Relaxed structures: MgZn3O4

In MgZn3O4, one O atom in 16 (site 1 of 4) was replaced by N, F or Cl. All runs used one cell of 32 atoms, in which the atoms and the lattice relaxed.

N substituting for O (site 1 of 4) in MgZn3O4 (P3m1), 1 in 16, spin-polarized, relaxed in PBE (VASP):
{"group": "P3m1", "cell": {"a": 6.576, "c": 10.562}, "sites": [["Mg", "1c", "2/3", "1/3", 0.7569], ["Mg", "3d", 0.1672, 0.3343, 0.752], ["N", "1c", "2/3", "1/3", 0.5611], ["O", "1a", 0, 0, 0.3107], ["O", "1a", 0, 0, 0.8058], ["O", "1c", "2/3", "1/3", 0.0592], ["O", "3d", 0.0019, 0.5009, 0.3087], ["O", "3d", 0.0019, 0.5009, 0.8093], ["O", "3d", 0.166, 0.3321, 0.0587], ["O", "3d", 0.1678, 0.3357, 0.5612], ["Zn", "1a", 0, 0, 0.5015], ["Zn", "1a", 0, 0, 0.9963], ["Zn", "1c", "2/3", "1/3", 0.2506], ["Zn", "3d", 0.0006, 0.5003, 0.9988], ["Zn", "3d", 0.1662, 0.3325, 0.2493], ["Zn", "3d", 0.5041, 0.0081, 0.5005]]}

F substituting for O (site 1 of 4) in MgZn3O4 (P3m1), 1 in 16, relaxed in PBE (VASP):
{"group": "P3m1", "cell": {"a": 6.625, "c": 10.591}, "sites": [["F", "1c", "2/3", "1/3", 0.5742], ["Mg", "1c", "2/3", "1/3", 0.7665], ["Mg", "3d", 0.1664, 0.3329, 0.7556], ["O", "1a", 0, 0, 0.3093], ["O", "1a", 0, 0, 0.807], ["O", "1c", "2/3", "1/3", 0.0559], ["O", "3d", 0.0006, 0.5003, 0.8072], ["O", "3d", 0.1659, 0.3318, 0.5652], ["O", "3d", 0.1664, 0.3329, 0.0565], ["O", "3d", 0.5003, 0.0005, 0.3093], ["Zn", "1a", 0, 0, 0.4984], ["Zn", "1a", 0, 0, 0.9976], ["Zn", "1c", "2/3", "1/3", 0.2472], ["Zn", "3d", 0.0015, 0.5007, 0.9994], ["Zn", "3d", 0.0288, 0.5144, 0.4942], ["Zn", "3d", 0.1654, 0.3309, 0.2464]]}

Cl substituting for O (site 1 of 4) in MgZn3O4 (P3m1), 1 in 16, relaxed in PBE (VASP):
{"group": "P3m1", "cell": {"a": 6.683, "c": 10.66}, "sites": [["Cl", "1c", "2/3", "1/3", 0.5734], ["Mg", "1c", "2/3", "1/3", 0.8142], ["Mg", "3d", 0.1675, 0.3351, 0.7544], ["O", "1a", 0, 0, 0.3122], ["O", "1a", 0, 0, 0.8044], ["O", "1c", "2/3", "1/3", 0.0395], ["O", "3d", 0.0078, 0.5039, 0.8133], ["O", "3d", 0.1639, 0.3279, 0.0583], ["O", "3d", 0.1668, 0.3336, 0.5636], ["O", "3d", 0.5008, 0.0015, 0.3015], ["Zn", "1a", 0, 0, 0.5011], ["Zn", "1a", 0, 0, 0.9939], ["Zn", "1c", "2/3", "1/3", 0.2384], ["Zn", "3d", 0.0147, 0.5073, 0.0041], ["Zn", "3d", 0.0456, 0.5228, 0.4852], ["Zn", "3d", 0.1633, 0.3266, 0.2466]]}
